Tetragonal Ir10NiPt from first principles

Ir10NiPt was modelled from Ir5Pt (P4/mmm) by replacing 50% of the Pt by Ni in an ordered pattern.

The geometry is from r2SCAN (our DFT code, 500 eV cutoff) under symmetry constraints. Values from the hybrid HSE06 (our DFT code), PBEsol (our DFT code) and the machine-learned potential SevenNet-0 follow a separate relaxation.

Computing times, on virtual CPUs of a shared AMD EPYC server
Method | k-points | One run
r2SCAN (our DFT code) | 9×9×9 | 2.3 min on 1 CPU
PBEsol (our DFT code) | 9×9×9 | 96 s on 1 CPU
MS-B86bl (VASP) | 9×9×9 | not given
r2SCAN+rVV10 (our DFT code) | 9×9×9 | 1.9 min on 1 CPU
HSE06 (our DFT code) | 9×9×9 | 94 s on 16 CPUs
HSE12s (our DFT code) | 9×9×9 | 3.2 min on 16 CPUs
SevenNet-0 | n/a | under 1 s on 1 CPU
One run is the wall time to compute the 12-atom cell from scratch, at fixed geometry with those k-points, plus any analysis of its bands, orbitals and charges, which differs between methods.

The properties listed below are for a state with no moment on Ni. HSE06 tends to make a metal's bands too wide and its moments too large, so a GGA is often nearer to measurement. The density of states is a broadened average over interpolated bands, and can be 20% or more from the value at the Fermi level itself.

{"space_group": "I4/mmm (No. 139)", "abc_angstrom": [3.837, 3.837, 22.883], "angles": [90, 90, 90], "sites": [["Ir", "4d", 0, 0.5, 0.25], ["Ir", "8g", 0, 0.5, 0.0831], ["Ir", "4e", 0, 0, 0.3346], ["Ir", "4e", 0, 0, 0.1656], ["Ni", "2b", 0, 0, 0.5], ["Pt", "2a", 0, 0, 0]]}

Property | Method and value
Formation energy (eV/atom) | r2SCAN gives 0.027, HSE06 gives 0.040, PBEsol gives 0.023, SevenNet-0 gives 0.024
Volume per atom (Å³) | r2SCAN gives 14.04, HSE06 gives 13.83, PBEsol gives 13.88, SevenNet-0 gives 14.45
Bulk modulus (GPa) | PBEsol gives 361, SevenNet-0 gives 333
Density of states within 0.4 eV of E_F (states/eV per atom) | r2SCAN gives 1.05, HSE06 gives 0.76, PBEsol gives 1.08
Shear modulus (GPa) | PBEsol gives 206, SevenNet-0 gives 68
Debye temperature from elasticity (K) | PBEsol gives 424, SevenNet-0 gives 250

It has no band gap in r2SCAN, and the states at the Fermi level are mainly Ir d. It has none in HSE06 or HSE12s either.

At 0 K, r2SCAN finds no imaginary vibration at the zone centre. In r2SCAN it is unstable against its elements.